Crystal record: Ag2Ni2Al (R3m)

Ag2Ni2Al was built from Ag2Cu2Al (R3m; itself made from Cu by substitution) by replacing Cu by Ni.

How was it computed?
PBEsol: plane-wave DFT (VASP), gave the structure
PET-OMat-S: machine-learned potential, relaxed for itself
LAK: meta-GGA DFT (VASP), relaxed for itself

Computing times, on virtual CPUs of a shared server
Method | k-points | One run
PBEsol (VASP) | 14×14×14 | 2.4 min on 2 CPUs
LAK (VASP) | 14×14×14 | 2.7 min on 16 CPUs
PET-OMat-S | n/a | under 1 s on 1 CPU
One run is the wall time to compute the 5-atom cell from scratch, at fixed geometry with those k-points, plus any analysis of its bands, orbitals and charges, which differs between methods.

The density of states is a broadened average over interpolated bands, and can be 20% or more from the value at the Fermi level itself. The properties listed below are for a state with no moment on Ni.

Where are the atoms?
data_Ag2Ni2Al
_symmetry_space_group_name_H-M 'R3m'
_symmetry_Int_Tables_number 160
_cell_length_a 2.743
_cell_length_b 2.743
_cell_length_c 31.74
_cell_angle_alpha 90
_cell_angle_beta 90
_cell_angle_gamma 120
loop_
_atom_site_label
_atom_site_fract_x
_atom_site_fract_y
_atom_site_fract_z
Al1 0 0 0.7906
Ni1 0 0 0.0072
Ni2 0 0 0.3996
Ag1 0 0 0.1961
Ag2 0 0 0.6065

What does the calculation predict?
Formation energy (eV/atom): PBEsol gives 0.028, PET-OMat-S gives 0.037
Volume per atom (Å³): PBEsol gives 13.79, PET-OMat-S gives 14.43, LAK gives 15.06
Bulk modulus (GPa): PET-OMat-S gives 117
Density of states at E_F (states/eV per atom): PBEsol gives 0.81, LAK gives 0.80

It has no band gap in PBEsol, and the states at the Fermi level are mainly Ni d.

What is known of its stability?
At 0 K, PET-OMat-S finds no imaginary vibration in a supercell of 80 atoms. In PBEsol it is unstable against its elements.